Relaxed structures: TiMnCu4Ga2

In TiMnCu4Ga2, one Ti atom in 4 was replaced by Ag or Hf. All runs used one cell of 32 atoms, in which the atoms and the lattice relaxed.

TiMnCu4Ga2 (P4/mmm), spin-polarized, relaxed in r2SCAN+rVV10:
{"group": "P4/mmm", "cell": {"a": 4.218, "c": 5.84}, "sites": [["Cu", "4i", 0, 0.5, 0.2514], ["Ga", "1b", 0, 0, 0.5], ["Ga", "1c", 0.5, 0.5, 0], ["Mn", "1d", 0.5, 0.5, 0.5], ["Ti", "1a", 0, 0, 0]]}

Ag substituting for Ti in TiMnCu4Ga2 (P4/mmm), 1 in 4, spin-polarized, relaxed in r2SCAN:
{"group": "I4/mmm", "cell": {"a": 8.47, "c": 11.804}, "sites": [["Ag", "2a", 0, 0, 0], ["Cu", "16n", 0, 0.2515, 0.3735], ["Cu", "16n", 0, 0.2519, 0.1273], ["Ga", "4d", 0, 0.5, 0.25], ["Ga", "4e", 0, 0, 0.2545], ["Ga", "8h", 0.2476, 0.2476, 0.5], ["Mn", "8f", 0.25, 0.25, 0.25], ["Ti", "2b", 0, 0, 0.5], ["Ti", "4c", 0, 0.5, 0]]}

Ag substituting for Ti in TiMnCu4Ga2 (P4/mmm), 1 in 4, spin-polarized, relaxed in PBEsol:
{"group": "I4/mmm", "cell": {"a": 8.44, "c": 11.594}, "sites": [["Ag", "2a", 0, 0, 0], ["Cu", "16n", 0, 0.2512, 0.3723], ["Cu", "16n", 0, 0.2516, 0.1288], ["Ga", "4d", 0, 0.5, 0.25], ["Ga", "4e", 0, 0, 0.2536], ["Ga", "8h", 0.2488, 0.2488, 0.5], ["Mn", "8f", 0.25, 0.25, 0.25], ["Ti", "2b", 0, 0, 0.5], ["Ti", "4c", 0, 0.5, 0]]}

Ag substituting for Ti in TiMnCu4Ga2 (P4/mmm), 1 in 4, spin-polarized, relaxed in r2SCAN+rVV10:
{"group": "I4/mmm", "cell": {"a": 8.437, "c": 11.752}, "sites": [["Ag", "2a", 0, 0, 0], ["Cu", "16n", 0, 0.2515, 0.3735], ["Cu", "16n", 0, 0.2517, 0.1273], ["Ga", "4d", 0, 0.5, 0.25], ["Ga", "4e", 0, 0, 0.2543], ["Ga", "8h", 0.2478, 0.2478, 0.5], ["Mn", "8f", 0.25, 0.25, 0.25], ["Ti", "2b", 0, 0, 0.5], ["Ti", "4c", 0, 0.5, 0]]}

Hf substituting for Ti in TiMnCu4Ga2 (P4/mmm), 1 in 4, spin-polarized, relaxed in r2SCAN:
{"group": "I4/mmm", "cell": {"a": 8.466, "c": 11.886}, "sites": [["Cu", "16n", 0, 0.2501, 0.3742], ["Cu", "16n", 0, 0.2555, 0.1289], ["Ga", "4d", 0, 0.5, 0.25], ["Ga", "4e", 0, 0, 0.2514], ["Ga", "8h", 0.2488, 0.2488, 0.5], ["Hf", "2a", 0, 0, 0], ["Mn", "8f", 0.25, 0.25, 0.25], ["Ti", "2b", 0, 0, 0.5], ["Ti", "4c", 0, 0.5, 0]]}

Hf substituting for Ti in TiMnCu4Ga2 (P4/mmm), 1 in 4, spin-polarized, relaxed in PBEsol:
{"group": "I4/mmm", "cell": {"a": 8.454, "c": 11.645}, "sites": [["Cu", "16n", 0, 0.2503, 0.3733], ["Cu", "16n", 0, 0.2549, 0.1302], ["Ga", "4d", 0, 0.5, 0.25], ["Ga", "4e", 0, 0, 0.2521], ["Ga", "8h", 0.249, 0.249, 0.5], ["Hf", "2a", 0, 0, 0], ["Mn", "8f", 0.25, 0.25, 0.25], ["Ti", "2b", 0, 0, 0.5], ["Ti", "4c", 0, 0.5, 0]]}

Hf substituting for Ti in TiMnCu4Ga2 (P4/mmm), 1 in 4, spin-polarized, relaxed in r2SCAN+rVV10:
{"group": "I4/mmm", "cell": {"a": 8.439, "c": 11.824}, "sites": [["Cu", "16n", 0, 0.2501, 0.3742], ["Cu", "16n", 0, 0.2554, 0.129], ["Ga", "4d", 0, 0.5, 0.25], ["Ga", "4e", 0, 0, 0.2514], ["Ga", "8h", 0.2489, 0.2489, 0.5], ["Hf", "2a", 0, 0, 0], ["Mn", "8f", 0.25, 0.25, 0.25], ["Ti", "2b", 0, 0, 0.5], ["Ti", "4c", 0, 0.5, 0]]}
